Relaxed structures: YRu3B2

In strained YRu3B2, one Y atom in 6 was replaced by Sr or Zr. All runs used one cell of 36 atoms, in which the atoms and the lattice normal to the strained plane relaxed.

YRu3B2 (Cmmm), under -1.6% of biaxial strain in the (10-10) plane, relaxed in LDA:
{"group": "Cmmm", "cell": {"a": 5.332, "b": 9.528, "c": 2.925}, "sites": [["B", "4i", 0, 0.3361, 0], ["Ru", "2c", 0, 0.5, 0.5], ["Ru", "4f", 0.25, 0.25, 0.5], ["Y", "2a", 0, 0, 0]]}

YRu3B2 (Cmmm), under -1.6% of biaxial strain in the (10-10) plane, relaxed in r2SCAN:
{"group": "Cmmm", "cell": {"a": 5.332, "b": 9.742, "c": 2.925}, "sites": [["B", "4i", 0, 0.3379, 0], ["Ru", "2c", 0, 0.5, 0.5], ["Ru", "4f", 0.25, 0.25, 0.5], ["Y", "2a", 0, 0, 0]]}

Sr substituting for Y in YRu3B2 (Cmmm), under -1.6% of biaxial strain in the (10-10) plane, 1 in 6, relaxed in LDA:
{"group": "C2/m", "cell": {"a": 12.859, "b": 9.581, "c": 7.916, "beta": 113.16}, "sites": [["B", "4g", 0, 0.3354, 0], ["B", "4h", 0, 0.1628, 0.5], ["B", "8j", 0.1664, 0.1634, 0.333], ["B", "8j", 0.167, 0.3367, 0.8339], ["Ru", "4i", 0.0836, 0.5, 0.9168], ["Ru", "4i", 0.0864, 0, 0.4239], ["Ru", "4i", 0.2468, 0.5, 0.7434], ["Ru", "8j", 0.0012, 0.2544, 0.2531], ["Ru", "8j", 0.1664, 0.25, 0.5837], ["Ru", "8j", 0.1686, 0.2545, 0.0858], ["Sr", "2a", 0, 0, 0], ["Y", "2d", 0, 0.5, 0.5], ["Y", "4i", 0.1639, 0, 0.8366], ["Y", "4i", 0.167, 0.5, 0.3319]]}

Zr substituting for Y in YRu3B2 (Cmmm), under -1.6% of biaxial strain in the (10-10) plane, 1 in 6, relaxed in LDA:
36
Lattice="-5.8509 5.3321 0 -5.8509 -2.6661 -4.7541 -5.8509 -2.6661 4.7541" pbc="T T T"
B -11.717 -0.021 -3.146
B -8.787 0.003 -3.135
B -5.856 0.027 -3.146
Ru -7.294 -1.375 -2.431
Ru -4.422 -1.369 -2.413
Ru -10.256 -1.341 -2.371
Ru -7.317 1.348 -2.371
Ru -13.152 1.375 -2.413
Ru -10.28 1.382 -2.431
B -11.716 -2.661 -1.53
B -5.861 -2.663 -1.487
B -8.78 -2.649 -1.517
B -8.794 2.656 -1.517
B -5.857 2.667 -1.53
Y -8.787 0.003 -0.091
Ru -13.163 -2.713 0.028
Ru -10.26 -2.715 0.021
Ru -7.326 -2.664 0.031
Y -14.635 -0.001 0.026
Y -11.713 -0.002 0.006
Y -5.86 0.009 0.006
Y -2.938 0.007 0.026
Ru -10.247 2.671 0.031
Ru -7.314 2.722 0.021
Ru -4.41 2.72 0.028
B -8.799 -2.668 1.595
B -5.861 -2.663 1.602
B -8.774 2.675 1.595
Ru -10.24 -1.322 2.391
Ru -7.347 -1.328 2.398
Ru -4.384 -1.33 2.405
Ru -13.19 1.336 2.405
Ru -10.226 1.335 2.398
Ru -7.333 1.328 2.391
B -8.787 0.003 3.247
Zr -5.861 -2.663 4.429

Zr substituting for Y in YRu3B2 (Cmmm), under -1.6% of biaxial strain in the (10-10) plane, 1 in 6, relaxed in r2SCAN:
36
Lattice="-5.8509 5.3321 0 -5.8509 -2.6661 -4.8751 -5.8509 -2.6661 4.8751" pbc="T T T"
B -8.787 0.003 -3.222
Ru -7.282 -1.386 -2.496
Ru -10.292 1.392 -2.496
Ru -4.424 -1.359 -2.447
Ru -10.263 -1.339 -2.426
Ru -7.31 1.346 -2.426
Ru -13.15 1.366 -2.447
B -11.718 -2.664 -1.54
B -5.861 -2.663 -1.493
B -8.781 -2.648 -1.527
B -8.793 2.654 -1.527
B -5.855 2.67 -1.54
Y -8.787 0.003 -0.174
Ru -13.164 -2.712 0.035
Ru -10.262 -2.711 0.022
Ru -7.328 -2.664 0.04
Y -11.716 -0.007 0.033
Y -5.857 0.013 0.033
Ru -10.246 2.67 0.04
Ru -7.311 2.717 0.022
Ru -4.409 2.718 0.035
Y -14.657 -0.002 0.055
Y -2.916 0.009 0.055
B -8.802 -2.673 1.616
B -5.861 -2.663 1.631
B -11.707 -2.638 1.63
B -5.866 2.644 1.63
B -8.771 2.679 1.616
Ru -7.364 -1.309 2.435
Ru -10.21 1.316 2.435
Ru -10.238 -1.327 2.463
Ru -4.37 -1.323 2.458
Ru -13.204 1.33 2.458
Ru -7.335 1.334 2.463
B -8.787 0.003 3.365
Zr -5.861 -2.663 4.384
